Crystal record: In2Al2S2TeSe (Pm)

In2Al2S2TeSe was derived from InGaSSe (Pmn21; itself made from InS by substitution) by replacing 50% of the Se by Te in an ordered pattern, then replacing Ga by Al.

Method
Structure relaxed by PBEsol in our DFT code. Also run on that structure: the hybrid HSE06 (VASP) and TASK (GPAW).

Computing times, on virtual CPUs of a shared AMD EPYC server
Method | k-points | One run
PBEsol (our DFT code) | 7×6×3 | 42 s on 1 CPU
TASK (GPAW) | 7×6×3 | not given
HSE06 (VASP) | 4×3×2 | not given
DD-RSH-CAM (our DFT code) | 4×3×2 | 62 s on 1 CPU
One run is the wall time to compute the 8-atom cell from scratch, at fixed geometry with those k-points, plus any analysis of its bands, orbitals and charges, which differs between methods. One run of DD-RSH-CAM (our DFT code) leaves out the run for its permittivity.

Spin-orbit coupling is left out of the properties listed below, though the crystal holds Te. The formation energy's elemental references include the S8 molecule. TASK is a meta-GGA for band gaps, whose exchange depends strongly on the kinetic energy density, with LDA correlation.

Structure
The crystal is monoclinic (Pm). Its primitive cell in fractional coordinates:
a, b, c = 3.977, 4.536, 10.615 Å; α, β, γ = 89.5°, 90°, 90°
S 0.5 0.2131 0.167
S 0 0.779 0.6601
Al 0.5 0.3715 0.3685
Al 0 0.6707 0.8711
Te 0.5 0.2815 0.8602
Se 0 0.6958 0.3578
In 0.5 0.1261 0.6012
In 0 0.8623 0.1141

Stability
At 0 K, PBEsol finds no imaginary vibration at the zone centre.

Properties
Property | Method and value
Band gap (eV) | PBEsol gives 1.06, HSE06 gives 1.76, TASK gives 2.02
Formation energy (eV/atom) | PBEsol gives −0.522
Volume per atom (Å³) | PBEsol gives 23.94
Mean static permittivity | PBEsol gives 18.1
Bulk modulus (GPa) | PBEsol gives 27
Harmonic-mean electron mass (m_e) | PBEsol gives 0.334, TASK gives 0.459

In PBEsol the gap is indirect; the valence edge is mainly S p and Te p. r2SCAN in our DFT code has no result, as its relaxation didn't settle in 14 steps. r2SCAN in the program GPAW has no result, as its relaxation didn't settle in 14 steps.